Relaxed structures: GeO2

In GeO2, one Ge atom in 8 was replaced by Si, Ag or Bi. All runs used one cell of 24 atoms, in which the atoms and the lattice relaxed.

Si substituting for Ge in GeO2 (P42/mnm), 1 in 8, relaxed in PBE (VASP):
{"group": "Immm", "cell": {"a": 6.294, "b": 6.308, "c": 11.522}, "sites": [["Ge", "2b", 0, 0.5, 0.5], ["Ge", "4i", 0, 0, 0.1239], ["Ge", "4i", 0, 0, 0.3761], ["Ge", "4j", 0, 0.5, 0.2472], ["O", "4e", 0.1947, 0, 0], ["O", "4f", 0.2001, 0, 0.5], ["O", "8l", 0, 0.3063, 0.374], ["O", "8l", 0, 0.3125, 0.1179], ["O", "8m", 0.193, 0, 0.2494], ["Si", "2d", 0, 0.5, 0]]}

Ag substituting for Ge in GeO2 (P42/mnm), 1 in 8, spin-polarized, relaxed in PBE (VASP):
{"group": "Immm", "cell": {"a": 6.41, "b": 6.492, "c": 11.706}, "sites": [["Ag", "2d", 0, 0.5, 0], ["Ge", "2b", 0, 0.5, 0.5], ["Ge", "4i", 0, 0, 0.1261], ["Ge", "4i", 0, 0, 0.3746], ["Ge", "4j", 0, 0.5, 0.2536], ["O", "4g", 0, 0.1772, 0], ["O", "4h", 0, 0.1896, 0.5], ["O", "8l", 0, 0.1912, 0.2498], ["O", "8m", 0.1907, 0.5, 0.3758], ["O", "8m", 0.1974, 0.5, 0.1342]]}

Bi substituting for Ge in GeO2 (P42/mnm), 1 in 8, relaxed in PBE (VASP):
{"group": "Immm", "cell": {"a": 6.453, "b": 6.546, "c": 11.964}, "sites": [["Bi", "2d", 0, 0.5, 0], ["Ge", "2b", 0, 0.5, 0.5], ["Ge", "4i", 0, 0, 0.1279], ["Ge", "4i", 0, 0, 0.371], ["Ge", "4j", 0, 0.5, 0.2575], ["O", "4g", 0, 0.1744, 0], ["O", "4h", 0, 0.1872, 0.5], ["O", "8l", 0, 0.1931, 0.2474], ["O", "8m", 0.1905, 0.5, 0.378], ["O", "8m", 0.2051, 0.5, 0.1429]]}
